Orthorhombic Ru3Al5 from first principles

Ru3Al5 was built from Ag3Al5 (Amm2) by replacing Ag by Ru.

We optimised the atoms and lattice with plane-wave r2SCAN, keeping the symmetry. For comparison we relaxed it with PBEsol.

Computing times, on virtual CPUs of a shared AMD EPYC server
Method | k-points | One run
r2SCAN | 12×6×6 | 1.7 min on 1 CPU
PBEsol | 12×6×6 | 62 s on 1 CPU
r2SCAN+SOC | 12×6×6 | 2.8 min on 1 CPU
HSE06 | 10×5×5 | 82 s on 4 CPUs
One run is the wall time to compute the 8-atom cell from scratch, at fixed geometry with those k-points, plus any analysis of its bands, orbitals and charges, which differs between methods.

The resistivity is only the part that phonons cause in a perfect, ordered crystal, by the Boltzmann equation with harmonic phonons and no thermal expansion. In tests, half of 74 compounds measured 1.1 to 2 times r2SCAN's value, or 1.2 to 2.1 times PBEsol's, in part from their defects. A quarter measured more, carbides often several times as much, and a few about a third less than was computed. With a mean free path under about 3 nm a real metal's resistivity begins to saturate. That is left out, and may be why PBEsol puts titanium's and vanadium's about 25% high. The mean over directions is the inverse of the mean conductivity, and is near a polycrystal's value.

data_Ru3Al5
_symmetry_space_group_name_H-M 'Amm2'
_symmetry_Int_Tables_number 38
_cell_length_a 2.974
_cell_length_b 7.088
_cell_length_c 10.734
_cell_angle_alpha 90
_cell_angle_beta 90
_cell_angle_gamma 90
loop_
_atom_site_label
_atom_site_fract_x
_atom_site_fract_y
_atom_site_fract_z
Al1 0 0 0.7595
Al2 0 0 0.5145
Al3 0 0 0.2384
Al4 0.5 0.2591 0.3877
Ru1 0 0 0.9996
Ru2 0.5 0.2721 0.1372

At 0 K, r2SCAN finds an imaginary vibration in a supercell of 128 atoms, which may only come from too few k-points, though PBEsol finds no imaginary vibration in a supercell of 128 atoms.

Property | Method and value
Formation energy (eV/atom) | r2SCAN gives −0.436, PBEsol gives −0.379
Volume per atom (Å³) | r2SCAN gives 14.14, PBEsol gives 14.08
Resistivity from phonons at 300 K (mean over directions), in μΩ cm | PBEsol gives 96.74
Bulk modulus (GPa) | PBEsol gives 165

It has no band gap in r2SCAN, and the states at the Fermi level are mainly Ru d. It has none in HSE06 either. The hybrid HISS in a DFT program has no result, as it relaxes the crystal to another structure.